Relaxed structures: Y4RuNi3

One point defect at a time was put into Y4RuNi3: Ni vacancy (site 1 of 2); Ru-on-Ni antisite (site 1 of 2); Y vacancy (next to 4 Ni and 4 Ru). The perfect cell has 32 atoms. Its lattice was held, and the atoms relaxed.

A neutral Ni vacancy (site 1 of 2) in Y4RuNi3 (P4/mmm), 32-atom cell, relaxed in r2SCAN:
{"group": "I4/mmm", "cell": {"a": 6.76, "c": 26.93}, "sites": [["Ni", "2a", 0, 0, 0], ["Ni", "4c", 0, 0.5, 0], ["Ni", "4e", 0, 0, 0.1213], ["Ni", "4e", 0, 0, 0.3744], ["Ni", "8g", 0, 0.5, 0.1237], ["Ru", "4d", 0, 0.5, 0.25], ["Ru", "4e", 0, 0, 0.2501], ["Y", "16m", 0.2495, 0.2495, 0.0621], ["Y", "16m", 0.2498, 0.2498, 0.1878]]}

A neutral Ni vacancy (site 1 of 2) in Y4RuNi3 (P4/mmm), 32-atom cell, relaxed in PBEsol:
{"group": "I4/mmm", "cell": {"a": 6.684, "c": 26.691}, "sites": [["Ni", "2a", 0, 0, 0], ["Ni", "4c", 0, 0.5, 0], ["Ni", "4e", 0, 0, 0.1212], ["Ni", "4e", 0, 0, 0.3746], ["Ni", "8g", 0, 0.5, 0.1235], ["Ru", "4d", 0, 0.5, 0.25], ["Ru", "4e", 0, 0, 0.2501], ["Y", "16m", 0.2495, 0.2495, 0.0621], ["Y", "16m", 0.2497, 0.2497, 0.1876]]}

A neutral Ru-on-Ni antisite (site 1 of 2) in Y4RuNi3 (P4/mmm), 32-atom cell, relaxed in r2SCAN:
{"group": "I4/mmm", "cell": {"a": 6.76, "c": 26.93}, "sites": [["Ni", "2a", 0, 0, 0], ["Ni", "4c", 0, 0.5, 0], ["Ni", "4e", 0, 0, 0.1253], ["Ni", "4e", 0, 0, 0.3769], ["Ni", "8g", 0, 0.5, 0.1245], ["Ru", "2b", 0, 0, 0.5], ["Ru", "4d", 0, 0.5, 0.25], ["Ru", "4e", 0, 0, 0.2502], ["Y", "16m", 0.2497, 0.2497, 0.0621], ["Y", "16m", 0.25, 0.25, 0.312]]}

A neutral Ru-on-Ni antisite (site 1 of 2) in Y4RuNi3 (P4/mmm), 32-atom cell, relaxed in PBEsol:
{"group": "I4/mmm", "cell": {"a": 6.684, "c": 26.691}, "sites": [["Ni", "2a", 0, 0, 0], ["Ni", "4c", 0, 0.5, 0], ["Ni", "4e", 0, 0, 0.1252], ["Ni", "4e", 0, 0, 0.3771], ["Ni", "8g", 0, 0.5, 0.1243], ["Ru", "2b", 0, 0, 0.5], ["Ru", "4d", 0, 0.5, 0.25], ["Ru", "4e", 0, 0, 0.2501], ["Y", "16m", 0.2498, 0.2498, 0.062], ["Y", "16m", 0.2499, 0.2499, 0.3122]]}

A neutral Y vacancy (next to 4 Ni and 4 Ru) in Y4RuNi3 (P4/mmm), 32-atom cell, relaxed in r2SCAN:
{"group": "I4mm", "cell": {"a": 6.76, "c": 26.93}, "sites": [["Ni", "8c", 0.2242, 0.2242, 0.6215], ["Ni", "8c", 0.2345, 0.2345, 0.0027], ["Ni", "8c", 0.2433, 0.2433, 0.375], ["Ru", "8c", 0.2446, 0.2446, 0.7498], ["Y", "2a", 0, 0, 0.0832], ["Y", "2a", 0, 0, 0.3011], ["Y", "2a", 0, 0, 0.4343], ["Y", "2a", 0, 0, 0.5572], ["Y", "2a", 0, 0, 0.6901], ["Y", "2a", 0, 0, 0.8132], ["Y", "2a", 0, 0, 0.9406], ["Y", "4b", 0, 0.5, 0.0619], ["Y", "4b", 0, 0.5, 0.1876], ["Y", "4b", 0, 0.5, 0.3112], ["Y", "4b", 0, 0.5, 0.4376]]}

A neutral Y vacancy (next to 4 Ni and 4 Ru) in Y4RuNi3 (P4/mmm), 32-atom cell, relaxed in PBEsol:
{"group": "I4mm", "cell": {"a": 6.684, "c": 26.691}, "sites": [["Ni", "8c", 0.2209, 0.2209, 0.6209], ["Ni", "8c", 0.2283, 0.2283, 0.0036], ["Ni", "8c", 0.2412, 0.2412, 0.3748], ["Ru", "8c", 0.2446, 0.2446, 0.7497], ["Y", "2a", 0, 0, 0.0854], ["Y", "2a", 0, 0, 0.3015], ["Y", "2a", 0, 0, 0.4343], ["Y", "2a", 0, 0, 0.5554], ["Y", "2a", 0, 0, 0.6899], ["Y", "2a", 0, 0, 0.8131], ["Y", "2a", 0, 0, 0.9394], ["Y", "4b", 0, 0.5, 0.062], ["Y", "4b", 0, 0.5, 0.1874], ["Y", "4b", 0, 0.5, 0.3113], ["Y", "4b", 0, 0.5, 0.438]]}
